Crystal record: BaMg5Al2 (Immm)

The starting structure is a calculated one from the Alexandria database (agm005960553).

Structure relaxed by r2SCAN in our DFT code. Relaxed separately: PBEsol (our DFT code), the machine-learned potential PET-MAD-S 1.6 and the hybrid HSEsol (our DFT code).

Computing times, on virtual CPUs of a shared AMD EPYC server
Method | k-points | One run
r2SCAN (our DFT code) | 10×10×10 | 2.5 min on 1 CPU
r2SCAN (VASP) | 10×10×10 | not given
PBEsol (our DFT code) | 10×10×10 | 99 s on 1 CPU
r2SCAN+SOC (our DFT code) | 10×10×10 | 86 s on 4 CPUs
HSEsol (our DFT code) | 10×10×10 | 60 s on 16 CPUs
HSE06 (our DFT code) | 10×10×10 | 56 s on 16 CPUs
PET-MAD-S 1.6 | n/a | under 1 s on 1 CPU
One run is the wall time to compute the 8-atom cell from scratch, at fixed geometry with those k-points, plus any analysis of its bands, orbitals and charges, which differs between methods.

HSEsol tends to make a metal's bands too wide and its moments too large, so a GGA is often nearer to measurement. HSEsol is HSE06's screened hybrid on PBEsol in place of PBE. The density of states is a broadened average over interpolated bands, and can be 20% or more from the value at the Fermi level itself. The k-mesh alone can make changes of about 3% in the density of states, so its trend here is hardly resolved.

Property | r2SCAN | PBEsol | PET-MAD-S 1.6 | HSEsol
Formation energy (eV/atom) | −0.106 | −0.087 | −0.111 | n/a
Bulk modulus (GPa) | n/a | 37 | 35 | n/a
Density of states within 0.4 eV of E_F (states/eV per atom) | 0.40 | 0.44 | n/a | 0.36
Shear modulus (GPa) | n/a | 24 | 23 | n/a

At 0 K, PBEsol finds no imaginary vibration at the zone centre.

The crystal is orthorhombic (Immm). Its primitive cell in extended XYZ format, in Å:
8
Lattice="-2.2876 4.158 5.5191 2.2876 -4.158 5.5191 2.2876 4.158 -5.5191" pbc="T T T"
Mg 0 4.158 0
Mg 0 1.507 3.81
Mg 2.288 2.651 1.709
Mg 2.288 2.651 -1.709
Mg 0 1.507 7.228
Al 2.288 0 2.74
Al 0 4.158 2.779
Ba 0 0 0